Crystal record: Mo3W5N8 (C2/m)

Mo3W5N8 was built from MoN (P63mc) by replacing 62.5% of the Mo by W in an ordered pattern, then rearranging the W and Mo atoms into a pattern of space group C2/m.

Method
Structure relaxed by PBE in the program VASP. Relaxed separately: the machine-learned potential PET-OMat-S.

Computing times, on virtual CPUs of a shared server
Method | k-points | One run
PBE (VASP) | 7×7×6 | 3.8 min on 4 CPUs
r2SCAN (VASP) | 7×7×6 | 5.1 min on 6 CPUs
PET-OMat-S | n/a | under 1 s on 1 CPU
One run is the wall time to compute the 16-atom cell from scratch, at fixed geometry with those k-points, plus any analysis of its bands, orbitals and charges, which differs between methods.

A machine-learned potential finds that this structure, once disturbed, distorts and gains at least 7 meV per atom. The density of states is a broadened average over interpolated bands, and can be 20% or more from the value at the Fermi level itself.

Structure
{"space_group": "C2/m (No. 12)", "abc_angstrom": [9.893, 5.71, 5.767], "angles": [90, 90.02, 90], "sites": [["N", "4i", 0.6687, 0, 0.2495], ["N", "8j", 0.4151, 0.2516, 0.2506], ["N", "4i", 0.1677, 0, 0.2504], ["W", "2c", 0, 0, 0.5], ["W", "4e", 0.25, 0.25, 0], ["W", "4f", 0.25, 0.25, 0.5], ["Mo", "2a", 0, 0, 0], ["Mo", "2d", 0, 0.5, 0.5], ["Mo", "2b", 0, 0.5, 0]]}

Properties
Formation energy (eV/atom): PBE gives −0.283, PET-OMat-S gives −0.357
Volume per atom (Å³): PBE gives 10.18, PET-OMat-S gives 10.14
Bulk modulus (GPa): PET-OMat-S gives 356
Density of states within 0.4 eV of E_F (states/eV per atom): PBE gives 0.43

It has no band gap in PBE, and the states at the Fermi level are mainly W d and Mo d.

Stability
At 0 K, PET-OMat-S finds it unstable, with imaginary vibration at the zone centre (down to 77i cm⁻¹). In PBE another ordering, of space group Cm, lies 7 meV/atom lower.